Relaxed structures: Cs2PbO3

The amount of N in Cs2PbO3 was varied, by putting it in place of one O atom (3-fold site) in cells of 36, 24 and 12 atoms. In each cell the atoms and the lattice relaxed.

N substituting for O (3-fold site) in Cs2PbO3 (Cmcm), 5.56% N, spin-polarized, relaxed in PBEsol (VASP):
36
Lattice="-5.6291 -3.8998 6.0751 5.6291 -3.8998 6.0751 0 7.8029 6.0773" pbc="T T T"
Pb 0 0.706 1.512
O -1.426 0.018 3.036
O 1.426 0.018 3.036
O 0 -2.734 4.516
Pb 0 -0.69 4.549
O 0 5.037 4.639
O -4.203 -3.897 6.075
O 4.203 -3.897 6.075
O -1.422 0.004 6.077
O 1.422 0.004 6.077
Cs -1.853 -2.697 7.599
Cs 1.853 -2.697 7.599
Pb 0 0.708 7.598
Cs -3.799 1.131 7.592
Cs 3.799 1.131 7.592
O 0 2.753 7.612
Cs -1.82 5.029 7.592
Cs 1.82 5.029 7.592
O -1.423 0.001 9.113
O 1.423 0.001 9.113
Cs -1.825 -5.03 10.633
Cs 1.825 -5.03 10.633
O 0 -2.757 10.6
Cs -3.801 -1.127 10.643
Cs 3.801 -1.127 10.643
Pb 0 -0.712 10.634
Cs -1.825 2.774 10.622
Cs 1.825 2.774 10.622
O -1.429 -0.045 12.157
O 1.429 -0.045 12.157
O 0 -5.046 13.647
Pb 0 0.684 13.673
N 0 2.814 13.672
O -1.427 -0.055 15.186
O 1.427 -0.055 15.186
Pb 0 -0.716 16.716

N substituting for O (3-fold site) in Cs2PbO3 (Cmcm), 8.33% N, spin-polarized, relaxed in PBEsol (VASP):
{"group": "Imm2", "cell": {"a": 11.256, "b": 12.153, "c": 7.82}, "sites": [["Cs", "4c", 0.161, 0.5, 0.6451], ["Cs", "4c", 0.1654, 0, 0.6527], ["Cs", "8e", 0.162, 0.2506, 0.3555], ["N", "2a", 0, 0, 0.3599], ["O", "2b", 0, 0.5, 0.3525], ["O", "4d", 0, 0.2594, 0.6475], ["O", "8e", 0.1267, 0.1245, 0.9924], ["O", "8e", 0.1267, 0.375, 0.0023], ["Pb", "2a", 0, 0, 0.0874], ["Pb", "2b", 0, 0.5, 0.0908], ["Pb", "4d", 0, 0.2511, 0.9089]]}

N substituting for O (3-fold site) in Cs2PbO3 (Cmcm), 16.7% N, spin-polarized, relaxed in PBEsol (VASP):
12
Lattice="0 0 6.0742 5.6256 -3.9406 0 5.6256 3.9406 0" pbc="T T T"
O 1.425 -0.044 -0.001
O 9.826 -0.044 -0.001
Pb 5.626 -3.247 1.519
N 5.626 -1.12 1.519
Cs 3.753 1.227 1.519
Cs 7.498 1.227 1.519
O 1.425 -0.044 3.038
O 9.826 -0.044 3.038
Cs 3.803 -1.131 4.556
Cs 7.448 -1.131 4.556
O 5.626 1.15 4.556
Pb 5.626 3.203 4.556
